Monoclinic BaSrTa4O12 from first principles

This crystal was derived from BaNb2O6 (P21/c) by replacing Nb by Ta, then replacing 50% of the Ba by Sr in an ordered pattern.

HSE06: hybrid DFT (our DFT code), gave the structure
r2SCAN: meta-GGA DFT (our DFT code), relaxed for itself
MACE-MPA-0: machine-learned potential, relaxed for itself

Computing times, on virtual CPUs of a shared AMD EPYC server
Method | k-points | One run
HSE06 (our DFT code) | 6×4×2 | 98 s on 2 CPUs
r2SCAN (our DFT code) | 6×4×2 | 46 s on 1 CPU
r2SCAN+rVV10 (VASP) | 6×4×2 | not given
HISS (our DFT code) | 5×3×2 | 2.2 min on 2 CPUs
MACE-MPA-0 | n/a | under 1 s on 1 CPU
One run is the wall time to compute the 18-atom cell from scratch, at fixed geometry with those k-points, plus any analysis of its bands, orbitals and charges, which differs between methods. Semilocal runs correct the energies, forces and stresses of HISS (our DFT code) for a coarse k-mesh, and a single run's time leaves them out.

A machine-learned potential finds that this structure, once disturbed, distorts and gains at least 10 meV per atom.

Property | HSE06 | r2SCAN | MACE-MPA-0
Band gap (eV) | 4.62 | 3.61 | n/a
Formation energy (eV/atom) | −3.107 | −3.273 | −3.179
Volume per atom (Å³) | 13.62 | 13.59 | 14.01
Bulk modulus (GPa) | n/a | n/a | 129
Harmonic-mean electron mass (m_e) | n/a | 1.147 | n/a
Harmonic-mean hole mass (m_e) | n/a | 1.76 | n/a

In HSE06 the gap is indirect. The hybrid HISS in our DFT code disagrees on the harmonic-mean electron mass, giving 1.477 m_e.

At 0 K, HSE06 finds no imaginary vibration at the zone centre, though MACE-MPA-0 finds it unstable, with imaginary vibration in a supercell of 72 atoms (down to 42i cm⁻¹).

Monoclinic, P2/m (No. 10), with a = 5.954 Å, b = 3.893 Å, c = 10.580 Å, β = 90.7°
O 2m (0.409, 0, 0.1435), 2m (0.085, 0, 0.6491), 2n (0.116, 1/2, 0.1986), 2n (0.616, 1/2, 0.2987), 2n (0.706, 1/2, 0.0361), 2n (0.200, 1/2, 0.4662)
Ta 2n (0.050, 1/2, 0.6493), 2n (0.448, 1/2, 0.1457)
Sr 1a (0, 0, 0)
Ba 1g (1/2, 0, 1/2)